Relaxed structures: AgVO3

In AgVO3, every V atom was replaced by As, Nb, Sb or Ta. Each began in the structure of AgVO3, and the atoms and the lattice relaxed within its symmetry.

AgVO3 (C2/c), relaxed in PBE:
{"group": "C2/c", "cell": {"a": 11.351, "b": 10.631, "c": 5.813, "beta": 113.65}, "sites": [["Ag", "4e", 0, 0.2691, 0.75], ["Ag", "4e", 0, 0.4044, 0.25], ["O", "8f", 0.13, 0.2246, 0.1415], ["O", "8f", 0.1442, 0.0239, 0.4745], ["O", "8f", 0.1456, 0.4109, 0.6415], ["V", "8f", 0.1925, 0.0821, 0.2361]]}

AgAsO3 (C2/c), relaxed in PBE:
{"group": "C2/c", "cell": {"a": 11.463, "b": 11.083, "c": 5.203, "beta": 106.36}, "sites": [["Ag", "4e", 0, 0.2225, 0.75], ["Ag", "4e", 0, 0.3957, 0.25], ["As", "8f", 0.2167, 0.0861, 0.2552], ["O", "8f", 0.1311, 0.4121, 0.6648], ["O", "8f", 0.1381, 0.2114, 0.1443], ["O", "8f", 0.1606, 0.0371, 0.5272]]}

AgNbO3 (C2/c), relaxed in PBE:
{"group": "C2/c", "cell": {"a": 10.937, "b": 10.98, "c": 6.569, "beta": 119.11}, "sites": [["Ag", "4e", 0, 0.3378, 0.75], ["Ag", "4e", 0, 0.3978, 0.25], ["Nb", "8f", 0.1527, 0.0793, 0.2166], ["O", "8f", 0.1031, 0.2303, 0.1065], ["O", "8f", 0.1077, 0.037, 0.4644], ["O", "8f", 0.1572, 0.4203, 0.6278]]}

AgSbO3 (C2/c), relaxed in PBE:
{"group": "C2/c", "cell": {"a": 11.704, "b": 10.762, "c": 5.926, "beta": 110.05}, "sites": [["Ag", "4e", 0, 0.2552, 0.75], ["Ag", "4e", 0, 0.4057, 0.25], ["O", "8f", 0.1234, 0.4217, 0.6439], ["O", "8f", 0.1282, 0.2458, 0.1274], ["O", "8f", 0.1373, 0.0292, 0.4699], ["Sb", "8f", 0.2056, 0.0923, 0.2312]]}

AgTaO3 (C2/c), relaxed in PBE:
{"group": "C2/c", "cell": {"a": 10.933, "b": 10.933, "c": 6.614, "beta": 119.18}, "sites": [["Ag", "4e", 0, 0.3355, 0.75], ["Ag", "4e", 0, 0.3989, 0.25], ["O", "8f", 0.1041, 0.2314, 0.108], ["O", "8f", 0.1057, 0.0366, 0.462], ["O", "8f", 0.1577, 0.423, 0.6283], ["Ta", "8f", 0.1516, 0.0781, 0.2161]]}

AgAsO3 (C2/c), held on the lattice of AgVO3, relaxed in PBE:
{"group": "C2/c", "cell": {"a": 11.367, "b": 10.62, "c": 5.813, "beta": 113.7}, "sites": [["Ag", "4e", 0, 0.2514, 0.75], ["Ag", "4e", 0, 0.3819, 0.25], ["As", "8f", 0.2092, 0.0786, 0.2196], ["O", "8f", 0.1305, 0.4325, 0.6613], ["O", "8f", 0.1393, 0.2205, 0.1453], ["O", "8f", 0.1427, 0.0137, 0.4317]]}
